Relaxed structures: ZrWO5

In ZrWO5, every Zr atom was replaced by Ti, V, Nb or Sn. Each began in the structure of ZrWO5, and the atoms and the lattice relaxed within its symmetry.

ZrWO5 (Pm), relaxed in LDA (SIESTA):
{"group": "Pm", "cell": {"a": 3.837, "b": 3.756, "c": 6.389, "beta": 95.66}, "sites": [["O", "1a", 0.2573, 0, 0.9115], ["O", "1a", 0.3737, 0, 0.4989], ["O", "1a", 0.7852, 0, 0.1678], ["O", "1b", 0.2941, 0.5, 0.2088], ["O", "1b", 0.8015, 0.5, 0.709], ["W", "1a", 0.2661, 0, 0.2211], ["Zr", "1a", 0.7222, 0, 0.7829]]}

TiWO5 (Amm2), unstable to distortion according to a learned potential, relaxed in PBEsol (VASP):
{"group": "Amm2", "cell": {"a": 3.76, "b": 3.801, "c": 12.672}, "sites": [["O", "2a", 0, 0, 0.007], ["O", "2a", 0, 0, 0.3083], ["O", "2a", 0, 0, 0.6724], ["O", "2b", 0.5, 0, 0.1536], ["O", "2b", 0.5, 0, 0.8533], ["Ti", "2a", 0, 0, 0.8552], ["W", "2a", 0, 0, 0.1502]]}

VWO5 (Amm2), spin-polarized, unstable to distortion according to a learned potential, relaxed in PBEsol (VASP):
{"group": "Amm2", "cell": {"a": 3.723, "b": 3.753, "c": 12.466}, "sites": [["O", "2a", 0, 0, 0.0016], ["O", "2a", 0, 0, 0.3124], ["O", "2a", 0, 0, 0.6808], ["O", "2b", 0.5, 0, 0.1502], ["O", "2b", 0.5, 0, 0.8524], ["V", "2a", 0, 0, 0.8545], ["W", "2a", 0, 0, 0.1482]]}

VWO5 (started in Amm2), spin-polarized, unstable to distortion according to a learned potential, relaxed in LDA (SIESTA):
{"group": "Pm", "cell": {"a": 3.717, "b": 3.693, "c": 6.433, "beta": 106.74}, "sites": [["O", "1a", 0.1865, 0, 0.8723], ["O", "1a", 0.4992, 0, 0.4987], ["O", "1a", 0.8181, 0, 0.1367], ["O", "1b", 0.3489, 0.5, 0.1989], ["O", "1b", 0.6495, 0.5, 0.7979], ["V", "1a", 0.6464, 0, 0.792], ["W", "1a", 0.3513, 0, 0.2035]]}

SnWO5 (Pm), unstable to distortion according to a learned potential, relaxed in LDA (SIESTA):
{"group": "Pm", "cell": {"a": 3.716, "b": 3.73, "c": 6.547, "beta": 93.95}, "sites": [["O", "1a", 0.2568, 0, 0.9168], ["O", "1a", 0.338, 0, 0.5031], ["O", "1a", 0.7829, 0, 0.183], ["O", "1b", 0.2982, 0.5, 0.2145], ["O", "1b", 0.833, 0.5, 0.6919], ["Sn", "1a", 0.7178, 0, 0.7621], ["W", "1a", 0.2732, 0, 0.2287]]}

TiWO5 (Pm), held on the lattice of ZrWO5, relaxed in PBEsol (VASP):
{"group": "Pm", "cell": {"a": 3.883, "b": 3.794, "c": 6.572, "beta": 97.88}, "sites": [["O", "1a", 0.2573, 0, 0.8992], ["O", "1a", 0.4271, 0, 0.4865], ["O", "1a", 0.822, 0, 0.1794], ["O", "1b", 0.328, 0.5, 0.1978], ["O", "1b", 0.7244, 0.5, 0.7699], ["Ti", "1a", 0.6488, 0, 0.7634], ["W", "1a", 0.2923, 0, 0.2038]]}

TiWO5 (Pm), held on the lattice of ZrWO5, relaxed in LDA (SIESTA):
{"group": "Pm", "cell": {"a": 3.838, "b": 3.756, "c": 6.388, "beta": 95.64}, "sites": [["O", "1a", 0.2616, 0, 0.8977], ["O", "1a", 0.4175, 0, 0.4916], ["O", "1a", 0.8079, 0, 0.1747], ["O", "1b", 0.315, 0.5, 0.1999], ["O", "1b", 0.7469, 0.5, 0.7648], ["Ti", "1a", 0.6688, 0, 0.7646], ["W", "1a", 0.2823, 0, 0.2067]]}
